Relaxed structures: ScInO3

In ScInO3, every In atom was replaced by Al or Ga. Each began in the structure of ScInO3, and the atoms and the lattice relaxed within its symmetry.

ScAlO3 (R3c), relaxed in PBE (ABINIT):
{"group": "R3c", "cell": {"a": 5.1, "c": 13.309}, "sites": [["Al", "6a", 0, 0, 0.149], ["O", "18b", 0.0145, 0.3937, 0.912], ["Sc", "6a", 0, 0, 0.3649]]}

ScGaO3 (R3c), held on the lattice of ScInO3, relaxed in PBE (ABINIT):
{"group": "R3c", "cell": {"a": 5.458, "c": 14.613}, "sites": [["Ga", "6a", 0, 0, 0.1083], ["O", "18b", 0.0089, 0.3422, 0.9305], ["Sc", "6a", 0, 0, 0.3501]]}
